Crystal record: Sn5PbO8 (P-1)

Sn5PbO8 was modelled from Sn3O4 (P21/c) by replacing 16.7% of the Sn by Pb in an ordered pattern.

Structure relaxed by r2SCAN+rVV10 in the program VASP. Also run on that structure: the hybrid HSE06 (VASP) and mBJ (VASP). Relaxed separately: rev-vdW-DF2 (VASP).

Computing times, on virtual CPUs of a shared Intel Xeon server
Method | k-points | One run
r2SCAN+rVV10 (VASP) | 3×5×4 | 3.7 min on 6 CPUs
rev-vdW-DF2 (VASP) | 3×5×4 | 2.7 min on 4 CPUs
mBJ (VASP) | 3×5×4 | 20 min on 1 CPU
M06-HF (VASP) | 2×3×3 | 11 min on 16 CPUs
HSE06 (VASP) | 2×3×3 | 5.6 min on 16 CPUs
One run is the wall time to compute the 14-atom cell from scratch, at fixed geometry with those k-points, plus any analysis of its bands, orbitals and charges, which differs between methods. Semilocal runs correct the energies, forces and stresses of HSE06 (VASP) for a coarse k-mesh, and a single run's time leaves them out.

Spin-orbit coupling is left out of the properties listed below, though the crystal holds Pb. The HSE06 k-mesh is coarse, which can put its gap about 0.05 eV off.

Triclinic, P-1 (No. 2), with a = 4.901 Å, b = 5.864 Å, c = 8.173 Å, α = 85.4°, β = 89.6°, γ = 89.1°
O 2i (0.797, 0.284, 0.108), 2i (0.321, 0.226, 0.902), 2i (0.305, 0.506, 0.228), 2i (0.179, 0.003, 0.245)
Pb 1a (0, 0, 0)
Sn 1e (1/2, 1/2, 0), 2i (0.000, 0.701, 0.668), 2i (0.508, 0.215, 0.669)

Pb has 6 O at 2.17 to 2.19 Å.

Property | Method and value
Band gap (eV) | r2SCAN+rVV10 gives 1.47, HSE06 gives 1.97, rev-vdW-DF2 gives 1.24, mBJ gives 1.46
Formation energy (eV/atom) | r2SCAN+rVV10 gives −1.485, rev-vdW-DF2 gives −1.440
Volume per atom (Å³) | r2SCAN+rVV10 gives 16.72, rev-vdW-DF2 gives 17.41
Harmonic-mean electron mass (m_e) | mBJ gives 1.051
Harmonic-mean hole mass (m_e) | r2SCAN+rVV10 gives 0.85, HSE06 gives 0.85, rev-vdW-DF2 gives 0.94, mBJ gives 0.92

In r2SCAN+rVV10 the gap is indirect; the valence edge is mainly O p, Sn s and Sn p; the conduction edge is mainly O p and Pb s. M06-HF typically makes a semiconductor's gap 4.5 eV too wide. The hybrid M06-HF in the program VASP disagrees on the band gap, giving 7.46 eV.

Its r2SCAN+rVV10 energy of mixing from Sn3O4 and Pb3O4 in the P21/c structure is +109 meV/atom.